Ca4ZnCd (P4/nmm)

Ca4ZnCd was modelled from Ba2Zn (I4/mmm) by making a 2 + 2 superlattice of Zn and Cd (001) planes, then replacing Ba by Ca.

VASP relaxed the cell in PBEsol, with PBE PAW potentials (Ca_sv, Zn, Cd), a 520 eV cutoff, Gaussian smearing of 0.1 eV. That geometry also served for r2SCAN (VASP). A copy was also relaxed with the machine-learned potential PET-MAD-S 1.6.

Computing times, on virtual CPUs of a shared AMD EPYC server
Method | k-points | One run
PBEsol (VASP) | 8×8×1 | 2.6 min on 4 CPUs
r2SCAN (VASP) | 8×8×1 | 7.9 min on 4 CPUs
PET-MAD-S 1.6 | n/a | under 1 s on 1 CPU
One run is the wall time to compute the 12-atom cell from scratch, at fixed geometry with those k-points, plus any analysis of its bands, orbitals and charges, which differs between methods.

The density of states is a broadened average over interpolated bands, and can be 20% or more from the value at the Fermi level itself.

Formation energy (eV/atom): PBEsol gives −0.199, PET-MAD-S 1.6 gives −0.201
Volume per atom (Å³): PBEsol gives 30.09, PET-MAD-S 1.6 gives 31.69
Bulk modulus (GPa): PET-MAD-S 1.6 gives 25
Density of states within 0.4 eV of E_F (states/eV per atom): PBEsol gives 0.81, r2SCAN gives 0.72

It has no band gap in PBEsol.

At 0 K, PET-MAD-S 1.6 finds no imaginary vibration in a supercell of 48 atoms.

The crystal is tetragonal (P4/nmm). Its primitive cell in POSCAR format:
Ca4ZnCd
1.0
3.7231 0 0
0 3.7231 0
0 0 26.0484
Cd Zn Ca
2 2 8
Direct
0 0 0.9974
0.5 0.5 0.2526
0 0 0.5024
0.5 0.5 0.7476
0 0 0.1806
0 0 0.6807
0.5 0.5 0.4359
0.5 0.5 0.9252
0.5 0.5 0.0694
0.5 0.5 0.5693
0 0 0.3248
0 0 0.8141